Relaxed structures: Sn4SiGe3

In Sn4SiGe3, every Sn atom was replaced by Pd or Pb. Each began in the structure of Sn4SiGe3, and the atoms and the lattice relaxed within its symmetry.

Sn4SiGe3 (Pmm2), relaxed in r2SCAN (VASP):
{"group": "Pmm2", "cell": {"a": 4.29, "b": 4.299, "c": 12.272}, "sites": [["Ge", "1a", 0, 0, 0.0272], ["Ge", "1b", 0, 0.5, 0.346], ["Ge", "1c", 0.5, 0, 0.1374], ["Si", "1d", 0.5, 0.5, 0.2418], ["Sn", "1a", 0, 0, 0.4721], ["Sn", "1b", 0, 0.5, 0.9017], ["Sn", "1c", 0.5, 0, 0.6158], ["Sn", "1d", 0.5, 0.5, 0.7579]]}

Sn4SiGe3 (Pmm2), relaxed in PBEsol (GPAW):
{"group": "Pmm2", "cell": {"a": 4.268, "b": 4.299, "c": 12.222}, "sites": [["Ge", "1a", 0, 0, 0.0274], ["Ge", "1b", 0, 0.5, 0.3458], ["Ge", "1c", 0.5, 0, 0.1381], ["Si", "1d", 0.5, 0.5, 0.2415], ["Sn", "1a", 0, 0, 0.4715], ["Sn", "1b", 0, 0.5, 0.9022], ["Sn", "1c", 0.5, 0, 0.6161], ["Sn", "1d", 0.5, 0.5, 0.7575]]}

Sn4SiGe3 (Pmm2), relaxed in SOGGA (VASP):
{"group": "Pmm2", "cell": {"a": 4.247, "b": 4.285, "c": 12.169}, "sites": [["Ge", "1a", 0, 0, 0.0288], ["Ge", "1b", 0, 0.5, 0.3442], ["Ge", "1c", 0.5, 0, 0.1389], ["Si", "1d", 0.5, 0.5, 0.241], ["Sn", "1a", 0, 0, 0.47], ["Sn", "1b", 0, 0.5, 0.9036], ["Sn", "1c", 0.5, 0, 0.6157], ["Sn", "1d", 0.5, 0.5, 0.7577]]}

Pd4SiGe3 (Pmm2), unstable to distortion according to a learned potential, relaxed in PBEsol (GPAW):
{"group": "Pmm2", "cell": {"a": 2.798, "b": 3.805, "c": 14.607}, "sites": [["Ge", "1a", 0, 0, 0.9889], ["Ge", "1b", 0, 0.5, 0.8796], ["Ge", "1c", 0.5, 0, 0.6385], ["Pd", "1a", 0, 0, 0.5061], ["Pd", "1b", 0, 0.5, 0.3871], ["Pd", "1c", 0.5, 0, 0.1205], ["Pd", "1d", 0.5, 0.5, 0.2396], ["Si", "1d", 0.5, 0.5, 0.7398]]}

Pb4SiGe3 (Pmm2), unstable to distortion according to a learned potential, relaxed in PBEsol (GPAW):
{"group": "Pmm2", "cell": {"a": 3.79, "b": 3.819, "c": 16.248}, "sites": [["Ge", "1a", 0, 0, 0.0528], ["Ge", "1b", 0, 0.5, 0.3208], ["Ge", "1c", 0.5, 0, 0.1449], ["Pb", "1a", 0, 0, 0.444], ["Pb", "1b", 0, 0.5, 0.9298], ["Pb", "1c", 0.5, 0, 0.605], ["Pb", "1d", 0.5, 0.5, 0.769], ["Si", "1d", 0.5, 0.5, 0.2337]]}

Pb4SiGe3 (Pmm2), unstable to distortion according to a learned potential, relaxed in SOGGA (VASP) (doubtful: it relaxed to a cell whose proportions differ from the given one's by over 8%):
{"group": "Pmm2", "cell": {"a": 3.734, "b": 3.754, "c": 16.436}, "sites": [["Ge", "1a", 0, 0, 0.9455], ["Ge", "1b", 0, 0.5, 0.8549], ["Ge", "1c", 0.5, 0, 0.6807], ["Pb", "1a", 0, 0, 0.5557], ["Pb", "1b", 0, 0.5, 0.3951], ["Pb", "1c", 0.5, 0, 0.0705], ["Pb", "1d", 0.5, 0.5, 0.2312], ["Si", "1d", 0.5, 0.5, 0.7663]]}

Pb4SiGe3 (Pmm2), held on the lattice of Sn4SiGe3, relaxed in r2SCAN (VASP):
{"group": "Pmm2", "cell": {"a": 4.29, "b": 4.299, "c": 12.273}, "sites": [["Ge", "1a", 0, 0, 0.0426], ["Ge", "1b", 0, 0.5, 0.33], ["Ge", "1c", 0.5, 0, 0.1435], ["Pb", "1a", 0, 0, 0.4571], ["Pb", "1b", 0, 0.5, 0.9162], ["Pb", "1c", 0.5, 0, 0.6114], ["Pb", "1d", 0.5, 0.5, 0.7618], ["Si", "1d", 0.5, 0.5, 0.2375]]}

Pb4SiGe3 (Pmm2), held on the lattice of Sn4SiGe3, relaxed in PBEsol (GPAW):
{"group": "Pmm2", "cell": {"a": 4.268, "b": 4.299, "c": 12.221}, "sites": [["Ge", "1a", 0, 0, 0.0425], ["Ge", "1b", 0, 0.5, 0.33], ["Ge", "1c", 0.5, 0, 0.1443], ["Pb", "1a", 0, 0, 0.4565], ["Pb", "1b", 0, 0.5, 0.9166], ["Pb", "1c", 0.5, 0, 0.6113], ["Pb", "1d", 0.5, 0.5, 0.7617], ["Si", "1d", 0.5, 0.5, 0.2371]]}

Pb4SiGe3 (Pmm2), held on the lattice of Sn4SiGe3, relaxed in SOGGA (VASP):
{"group": "Pmm2", "cell": {"a": 4.243, "b": 4.289, "c": 12.171}, "sites": [["Ge", "1a", 0, 0, 0.0454], ["Ge", "1b", 0, 0.5, 0.3269], ["Ge", "1c", 0.5, 0, 0.1462], ["Pb", "1a", 0, 0, 0.4536], ["Pb", "1b", 0, 0.5, 0.9193], ["Pb", "1c", 0.5, 0, 0.6104], ["Pb", "1d", 0.5, 0.5, 0.7624], ["Si", "1d", 0.5, 0.5, 0.2359]]}
